Tm3Mn4Cd4 (Immm)

The starting structure is that of Tm3Cu4Sn4 (Immm), with Cu replaced by Mn, and Sn replaced by Cd.

VASP relaxed the atoms and the lattice in PBE, with PBE PAW potentials (Mn_pv, Cd, Tm_3), a 520 eV cutoff, Gaussian smearing of 0.1 eV and 6×4×2 k-points along the computed cell's own vectors. The spins are collinear and spin–orbit coupling is left out, so no moment has an orbital part. An atom's moment is the part within a sphere round it, so the atoms' moments needn't add up to the cell's. In a test, such moments on V to Ni lay typically 0.2 to 0.4 μB from measured ordered moments. In a test, a search of spin orders like the one below ended with antiparallel spins for three in four known antiferromagnets, and with parallel ones for seven in eight ferromagnets.

Computing times, on virtual CPUs of a shared server
Method | k-points | Work | Runs | Total CPU time
PBE (VASP) | 6×4×2 | 1 cell of 22 atoms, relaxed | 12 | 28 h
A total includes any relaxation, mostly from another method's geometry, and further runs for band edges, spin states, other properties or references, whose cells and meshes can differ.

A machine-learned potential finds that the relaxed structure, once disturbed, distorts and gains about 51 meV per atom or more. The 4f electrons of Tm are frozen in the core, as in Tm³⁺, so no computed moment includes theirs. By Hund's rules the free ion has 7 μB, from spin and orbit together, and a crystal's field can lower that. The PBE formation energy is against the pure elements, each relaxed by the same method, and has no fitted corrections. In a test on known compounds, such values lay typically 0.05 eV per atom from measured enthalpies, and over 0.18 in one case of ten.

The crystal is orthorhombic (Immm). Its 22-atom cell in fractional coordinates:
a, b, c = 4.729, 6.718, 14.81 Å; α, β, γ = 90°, 90°, 90°
Mn 0.5 0.1834 0.1745
Mn 0.5 0.8166 0.1745
Mn 0 0.3166 0.3255
Mn 0 0.6834 0.3255
Mn 0 0.6834 0.6745
Mn 0 0.3166 0.6745
Mn 0.5 0.8166 0.8255
Mn 0.5 0.1834 0.8255
Cd 0.5 0.5 0.2913
Cd 0 0 0.2087
Cd 0.5 0.2948 0
Cd 0.5 0.7052 0
Cd 0 0 0.7913
Cd 0.5 0.5 0.7087
Cd 0 0.7948 0.5
Cd 0 0.2052 0.5
Tm 0 0 0
Tm 0 0.5 0.1312
Tm 0.5 0 0.3688
Tm 0.5 0.5 0.5
Tm 0.5 0 0.6312
Tm 0 0.5 0.8688

Spin moments in μB, without the 4f electrons of Tm, in the same order of atoms:
PBE: 3.44 −3.44 −3.44 3.44 −3.44 3.44 3.44 −3.44 0.00 0.00 0.00 0.00 0.00 0.00 0.00 0.00 0.00 0.00 0.00 0.00 0.00 0.00

Property | Method and value
Net spin moment of the 22-atom cell, without the 4f electrons of Tm | PBE gives 0.00 μB
Formation energy | PBE gives 0.105 eV/atom
Volume | PBE gives 21.39 Å³ per atom

In PBE the state given has antiparallel spins that cancel, and no gap or one of under 0.1 eV. Its spins started with sizes of 4 μB on Mn. The cell was doubled to hold this order. The crystal was first relaxed from a start with parallel spins, and two other patterns of signs were then tried at that geometry. The lower lay 62 meV per atom of Mn below the first state, so it was relaxed in its turn and is the one given. The first had parallel spins, with a net moment of 27.14 μB for this cell. An order that wasn't tried may lie lower. The relaxation kept the symmetry of the atoms and their starting spins. Any distortions of under 0.02 Å were then averaged out.

As the formation energy is positive, the crystal is unstable against its elements in this method.